Orthorhombic FeCoNi3 from first principles

The starting structure is a calculated one from the Alexandria database (agm005743801).

We optimised the atoms and lattice with plane-wave PBEsol in Quantum ESPRESSO, keeping the symmetry. We then ran r2SCAN (VASP) on the result. For comparison we relaxed it with the machine-learned potential PET-OMat-S.

Computing times, on virtual CPUs of a shared Intel Xeon server
Method | k-points | One run
PBEsol (Quantum ESPRESSO) | 9×8×8 | 6.8 min on 16 CPUs
r2SCAN (VASP) | 9×8×8 | not given
PET-OMat-S | n/a | under 1 s on 1 CPU
PBEsol+DMFT (w2dynamics) | 10×10×10 | not given
One run is the wall time to compute the 10-atom cell from scratch, at fixed geometry with those k-points, plus any analysis of its bands, orbitals and charges, which differs between methods. DMFT's k-points and times are for primitive cells, which can have fewer atoms, and one run covers its bands and all the iterations of its loop.

The density of states is a broadened average over interpolated bands, and can be 20% or more from the value at the Fermi level itself. The spins were started parallel, and another order may lie lower.

Property | PBEsol | PET-OMat-S | r2SCAN
Formation energy (eV/atom) | −0.051 | −0.052 | n/a
Spin moment per atom (μB) | 1.27 | n/a | 1.36
Volume per atom (Å³) | 10.55 | 10.96 | n/a
Bulk modulus (GPa) | n/a | 182 | n/a
Density of states at E_F (states/eV per atom) | 0.91 | n/a | 0.66

It has no band gap in PBEsol, and the states at the Fermi level are mainly Ni d and Co d. Dynamical mean-field theory (PBEsol+DMFT in w2dynamics; U = 7.3 eV and J = 0.88 eV on Co d; U = 6.6 eV and J = 0.82 eV on Fe d; U = 8.5 eV and J = 0.93 eV on Ni d) describes the paramagnet at 600 K. Such results depend on U and J. The paramagnet is a bad metal, in which d electrons of Fe scatter too strongly to form quasiparticles, so it has no mass enhancement. It has unscreened d moments of up to 2.4 μB.

At 0 K, PET-OMat-S finds no imaginary vibration in a supercell of 40 atoms.

The crystal is orthorhombic (Cmcm). Its primitive cell in JSON:
{"lattice_angstrom": [[0.0, 0.0, -3.4677], [-3.5188, 0.0, 0.0], [-1.7594, 8.6462, 0.0]], "species": ["Fe", "Fe", "Co", "Co", "Ni", "Ni", "Ni", "Ni", "Ni", "Ni"], "fractional": [[0.75, 0.8499, 0.3002], [0.25, 0.1501, 0.6998], [0.75, 0.0494, 0.9012], [0.25, 0.9506, 0.0988], [0.75, 0.6484, 0.7032], [0.25, 0.3516, 0.2968], [0.75, 0.4507, 0.0987], [0.25, 0.5493, 0.9013], [0.75, 0.2504, 0.4991], [0.25, 0.7496, 0.5009]]}